Relaxed structures: Ti4N4Cl3Br

In a sheet of Ti4N4Cl3Br, every Ti atom was replaced by Si, Zr, Sn or Hf. Each began in the structure of Ti4N4Cl3Br, and the atoms and the in-plane lattice relaxed within its symmetry.

A sheet of Ti4N4Cl3Br, relaxed in PBEsol (our DFT code):
12
Lattice="5.0965 -0.0065 0 -0.9266 5.0116 0 0 0 18.3489" pbc="T T F"
Br 0 0 6.509
Cl 2.085 2.503 6.683
Ti 1.049 1.259 8.499
Ti 3.121 3.746 8.499
N 2.548 -0.003 8.877
N -0.463 2.506 8.877
N 0 0 9.617
N 2.085 2.503 9.641
Ti 3.594 1.245 10.012
Ti 0.576 3.76 10.012
Cl 2.548 -0.003 11.831
Cl -0.463 2.506 11.831

A sheet of Ti4N4Cl3Br, relaxed in r2SCAN+rVV10 (our DFT code):
12
Lattice="5.1065 0.0103 0 -0.9119 5.0244 0 0 0 18.3489" pbc="T T F"
Br 0 0 6.484
Cl 2.097 2.517 6.662
Ti 1.055 1.266 8.485
Ti 3.139 3.768 8.485
N 2.553 0.005 8.89
N -0.456 2.512 8.89
N 0 0 9.604
N 2.097 2.517 9.628
Ti 3.605 1.261 10.026
Ti 0.59 3.773 10.026
Cl 2.553 0.005 11.854
Cl -0.456 2.512 11.854

A sheet of Ti4N4Cl3Br, relaxed in PBE (CP2K):
12
Lattice="5.1503 0.0055 0 -0.9246 5.0667 0 0 0 18.3489" pbc="T T F"
Br 0 0 6.467
Cl 2.113 2.536 6.648
Ti 1.064 1.277 8.483
Ti 3.162 3.795 8.483
N 2.575 0.003 8.887
N -0.462 2.533 8.887
N 0 0 9.605
N 2.113 2.536 9.632
Ti 3.635 1.268 10.029
Ti 0.591 3.804 10.029
Cl 2.575 0.003 11.869
Cl -0.462 2.533 11.869

A sheet of Si4N4Cl3Br, relaxed in PBEsol (our DFT code):
12
Lattice="4.7169 0.0094 0 -0.8424 4.6411 0 0 0 17.852" pbc="T T F"
Br 0 0 6.36
Cl 1.937 2.325 6.573
Si 0.973 1.168 8.281
Si 2.902 3.483 8.281
N 2.358 0.005 8.58
N -0.421 2.321 8.58
N 0 0 9.423
N 1.937 2.325 9.439
Si 3.327 1.167 9.727
Si 0.547 3.483 9.727
Cl 2.358 0.005 11.458
Cl -0.421 2.321 11.458

A sheet of Si4N4Cl3Br, relaxed in PBE (CP2K):
12
Lattice="4.7543 0.0236 0 -0.8352 4.6804 0 0 0 17.852" pbc="T T F"
Br 0 0 6.329
Cl 1.96 2.352 6.549
Si 0.984 1.182 8.265
Si 2.935 3.522 8.265
N 2.377 0.012 8.588
N -0.418 2.34 8.588
N 0 0 9.415
N 1.96 2.352 9.431
Si 3.357 1.187 9.744
Si 0.562 3.517 9.744
Cl 2.377 0.012 11.484
Cl -0.418 2.34 11.484

A sheet of Zr4N4Cl3Br, relaxed in PBEsol (our DFT code):
12
Lattice="5.4173 0.078 0 -0.9015 5.3423 0 0 0 18.6727" pbc="T T F"
Br 0 0 6.452
Cl 2.258 2.71 6.63
Zr 1.135 1.362 8.541
Zr 3.381 4.058 8.541
N 2.709 0.039 9.116
N -0.451 2.671 9.116
N 0 0 9.724
N 2.258 2.71 9.746
Zr 3.841 1.391 10.312
Zr 0.675 4.029 10.312
Cl 2.709 0.039 12.225
Cl -0.451 2.671 12.225

A sheet of Zr4N4Cl3Br, relaxed in PBE (CP2K):
12
Lattice="5.4729 0.0977 0 -0.8921 5.4006 0 0 0 18.6727" pbc="T T F"
Br 0 0 6.404
Cl 2.29 2.749 6.589
Zr 1.152 1.382 8.524
Zr 3.429 4.116 8.524
N 2.736 0.049 9.126
N -0.446 2.7 9.126
N 0 0 9.714
N 2.29 2.749 9.736
Zr 3.885 1.42 10.33
Zr 0.696 4.078 10.33
Cl 2.736 0.049 12.268
Cl -0.446 2.7 12.268

A sheet of Sn4N4Cl3Br, relaxed in PBEsol (our DFT code):
12
Lattice="5.4298 0.0121 0 -0.9685 5.3427 0 0 0 18.5958" pbc="T T F"
Br 0 0 6.421
Cl 2.231 2.677 6.589
Sn 1.118 1.342 8.492
Sn 3.343 4.013 8.492
N 2.715 0.006 8.949
N -0.484 2.671 8.949
N 0 0 9.824
N 2.231 2.677 9.828
Sn 3.831 1.344 10.281
Sn 0.63 4.011 10.281
Cl 2.715 0.006 12.181
Cl -0.484 2.671 12.181

A sheet of Sn4N4Cl3Br, relaxed in PBE (CP2K):
12
Lattice="5.544 0.0504 0 -0.9515 5.462 0 0 0 18.5958" pbc="T T F"
Br 0 0 6.349
Cl 2.296 2.756 6.518
Sn 1.151 1.382 8.455
Sn 3.441 4.131 8.455
N 2.772 0.025 8.965
N -0.476 2.731 8.965
N 0 0 9.807
N 2.296 2.756 9.812
Sn 3.921 1.402 10.318
Sn 0.671 4.11 10.318
Cl 2.772 0.025 12.252
Cl -0.476 2.731 12.252

A sheet of Hf4N4Cl3Br, relaxed in PBEsol (our DFT code):
12
Lattice="5.3888 0.0407 0 -0.933 5.3076 0 0 0 18.6471" pbc="T T F"
Br 0 0 6.469
Cl 2.228 2.674 6.648
Hf 1.12 1.344 8.548
Hf 3.336 4.004 8.548
N 2.694 0.02 9.074
N -0.467 2.654 9.074
N 0 0 9.741
N 2.228 2.674 9.761
Hf 3.812 1.355 10.278
Hf 0.644 3.994 10.278
Cl 2.694 0.02 12.182
Cl -0.467 2.654 12.182

A sheet of Hf4N4Cl3Br, relaxed in r2SCAN+rVV10 (our DFT code):
12
Lattice="5.3943 0.0553 0 -0.9196 5.3156 0 0 0 18.6471" pbc="T T F"
Br 0 0 6.453
Cl 2.237 2.685 6.634
Hf 1.125 1.35 8.54
Hf 3.35 4.021 8.54
N 2.697 0.028 9.079
N -0.46 2.658 9.079
N 0 0 9.735
N 2.237 2.685 9.755
Hf 3.819 1.368 10.286
Hf 0.656 4.003 10.286
Cl 2.697 0.028 12.197
Cl -0.46 2.658 12.197

A sheet of Hf4N4Cl3Br, relaxed in PBE (CP2K):
12
Lattice="5.4005 0.0669 0 -0.9093 5.3238 0 0 0 18.6471" pbc="T T F"
Br 0 0 6.438
Cl 2.246 2.695 6.625
Hf 1.13 1.356 8.539
Hf 3.361 4.034 8.539
N 2.7 0.033 9.092
N -0.455 2.662 9.092
N 0 0 9.722
N 2.246 2.695 9.744
Hf 3.828 1.377 10.288
Hf 0.663 4.014 10.288
Cl 2.7 0.033 12.208
Cl -0.455 2.662 12.208

A sheet of Sn4N4Cl3Br, held on the lattice of Ti4N4Cl3Br, relaxed in PBEsol (our DFT code):
12
Lattice="5.0965 -0.0064 0 -0.9265 5.0115 0 0 0 18.3489" pbc="T T F"
Br 0 0 6.136
Cl 2.085 2.503 6.319
Sn 1.042 1.251 8.258
Sn 3.128 3.755 8.258
N 2.548 -0.003 8.772
N -0.463 2.506 8.772
N 0 0 9.743
N 2.085 2.503 9.739
Sn 3.59 1.249 10.25
Sn 0.58 3.756 10.25
Cl 2.548 -0.003 12.195
Cl -0.463 2.506 12.195

A sheet of Sn4N4Cl3Br, held on the lattice of Ti4N4Cl3Br, relaxed in PBE (CP2K):
12
Lattice="5.1504 0.0055 0 -0.9245 5.0668 0 0 0 18.3489" pbc="T T F"
Br 0 0 6.052
Cl 2.113 2.536 6.239
Sn 1.056 1.267 8.217
Sn 3.17 3.805 8.217
N 2.575 0.003 8.77
N -0.462 2.533 8.77
N 0 0 9.746
N 2.113 2.536 9.742
Sn 3.631 1.272 10.292
Sn 0.595 3.801 10.292
Cl 2.575 0.003 12.276
Cl -0.462 2.533 12.276
